Relaxed structures: Ge5Si2C9

One point defect at a time was put into Ge5Si2C9: C vacancy (site 1 of 9); C vacancy (site 8 of 9); Ge interstitial. The perfect cell has 32 atoms. Its lattice was held, and the atoms relaxed.

A neutral C vacancy (site 1 of 9) in Ge5Si2C9 (Pm), 32-atom cell, relaxed in PBEsol:
31
Lattice="0 5.5458 0 -5.9869 0 0.4429 3.2103 -2.773 10.6306" pbc="T T T"
Ge -1.012 2.771 0.102
C -3.61 1.347 0.678
C -3.61 4.196 0.678
Ge -0.289 -0.001 1.523
C -3.538 1.324 2.168
C -3.538 4.219 2.168
Si -2.482 2.771 2.633
Si -2.287 -0.001 2.7
C -4.723 0.78 2.952
C -4.723 4.763 2.951
Ge 0.712 1.355 4.451
Ge 0.712 4.188 4.451
Ge -2.535 -0.001 5.036
Ge -2.532 2.771 4.978
C -4.268 2.771 5.719
C -4.253 -0.001 5.832
Si -1.035 -1.408 6.236
Si -1.034 1.405 6.236
Ge 1.609 2.771 7.239
Ge 1.662 -0.002 7.31
C -1.711 -1.396 8.027
C -1.711 1.393 8.028
C -3.087 -1.399 8.567
C -3.087 1.395 8.567
Ge -0.491 -0.002 8.741
Ge -0.474 2.771 8.754
C 2.666 -1.525 9.576
C 2.665 1.521 9.576
C 2.716 2.771 10.2
C -0.304 -0.001 10.683
C -0.406 2.771 10.679

A neutral C vacancy (site 8 of 9) in Ge5Si2C9 (Pm), 32-atom cell, relaxed in PBEsol:
31
Lattice="0 5.5458 0 -5.9869 0 0.4429 3.2103 -2.773 10.6306" pbc="T T T"
C -3.627 1.386 0.627
C -3.632 4.159 0.62
Ge -0.307 -0.007 1.558
Ge -0.307 2.779 1.558
C -3.696 1.386 2.125
C -3.69 4.159 2.128
Si -2.495 0.007 2.665
Si -2.495 2.766 2.666
C -5.039 1.387 2.773
C -5.028 4.159 2.786
Ge 0.73 1.386 4.429
Ge 0.754 4.159 4.396
Ge -2.452 -0.009 4.983
Ge -2.452 2.782 4.985
C -4.199 -0.003 5.701
C -4.199 2.776 5.702
Si -0.862 -1.386 6.12
Si -0.975 1.385 6.237
Ge 1.685 0.056 7.23
Ge 1.685 2.716 7.23
C -1.643 1.386 8.036
C -3.047 1.386 8.495
C -3.476 -1.387 8.591
Ge -0.45 -0.131 8.694
Ge -0.452 2.904 8.694
C 2.689 -1.387 9.541
C 2.739 1.386 9.57
C 2.756 0.024 10.206
C 2.756 2.748 10.206
C -0.393 0.004 10.638
C -0.393 2.769 10.638

A neutral Ge interstitial in Ge5Si2C9 (Pm), 32-atom cell, relaxed in PBEsol:
33
Lattice="0 5.5458 0 -5.9869 0 0.4429 3.2103 -2.773 10.6306" pbc="T T T"
C -3.126 1.433 0.407
C -3.045 4.215 0.473
Ge 0.161 -0.074 1.293
Ge 0.281 2.481 1.564
C -3.03 1.349 1.871
C -2.602 4.219 1.877
C -4.307 1.115 2.509
Si -1.671 0.198 2.659
Si -2.241 2.726 2.841
Ge -4.344 4.158 2.959
C -0.7 1.907 3.21
Ge -3.484 0.44 4.351
Ge 0.093 -1.107 4.677
Ge 0.064 1.725 4.972
Ge -3.096 3.002 5.069
C 1.24 0.285 5.333
C 1.224 3.089 5.532
Si -1.723 -1.003 6.12
Si -1.829 1.317 6.175
Ge 1.606 0.075 7.239
Ge 1.565 2.86 7.415
C -1.774 -1.327 7.956
C -1.797 1.454 8.007
C -3.125 -1.333 8.517
Ge -0.5 0.065 8.602
C -3.147 1.383 8.555
Ge -0.555 2.832 8.622
C 2.871 -1.395 9.562
C 2.857 1.341 9.598
C 2.985 2.738 10.103
C 2.964 -0.064 10.231
C -0.039 0.051 10.482
C -0.052 2.822 10.476
